Relaxed structures: GeSb2STe3

In a sheet of GeSb2STe3, every Sb atom was replaced by As, In or Bi. Each began in the structure of GeSb2STe3, and the atoms and the in-plane lattice relaxed within its symmetry.

A sheet of GeSb2STe3, relaxed in LDA (GPAW):
7
Lattice="4.0681 0 0 -2.0341 3.5231 0 0 0 23.5433" pbc="T T F"
Te 0 0 6.607
Sb 2.034 1.174 8.362
Te 0 2.349 10.389
Sb 0 0 12.39
S 2.034 1.174 13.7
Ge 0 2.349 15.473
Te 0 0 16.91

A sheet of GeAs2STe3, unstable to distortion according to a learned potential, relaxed in LDA (GPAW):
7
Lattice="3.9059 0 0 -1.9529 3.3826 0 0 0 23.2184" pbc="T T F"
Te 0 0 6.805
As 1.953 1.128 8.42
Te 0 2.255 10.285
As 0 0 12.09
S 1.953 1.128 13.328
Ge 0 2.255 15.068
Te 0 0 16.576

A sheet of GeIn2STe3, relaxed in LDA (GPAW):
7
Lattice="4.0218 0 0 -2.0109 3.483 0 0 0 23.718" pbc="T T F"
Te 0 0 6.962
In 2.011 1.161 8.515
Te 0 2.322 10.509
In 0 0 12.402
S 2.011 1.161 13.636
Ge 0 2.322 15.452
Te 0 0 16.907

A sheet of GeBi2STe3, relaxed in LDA (GPAW):
7
Lattice="4.1446 0 0 -2.0723 3.5894 0 0 0 24.2402" pbc="T T F"
Te 0 0 6.809
Bi 2.072 1.196 8.602
Te 0 2.393 10.703
Bi 0 0 12.784
S 2.072 1.196 14.13
Ge 0 2.393 15.921
Te 0 0 17.33

A sheet of GeAs2STe3, held on the lattice of GeSb2STe3, relaxed in LDA (GPAW):
7
Lattice="4.0671 0 0 -2.0335 3.5222 0 0 0 23.5433" pbc="T T F"
Te 0 0 7.185
As 2.034 1.174 8.731
Te 0 2.348 10.528
As 0 0 12.264
S 2.034 1.174 13.414
Ge 0 2.348 15.129
Te 0 0 16.578
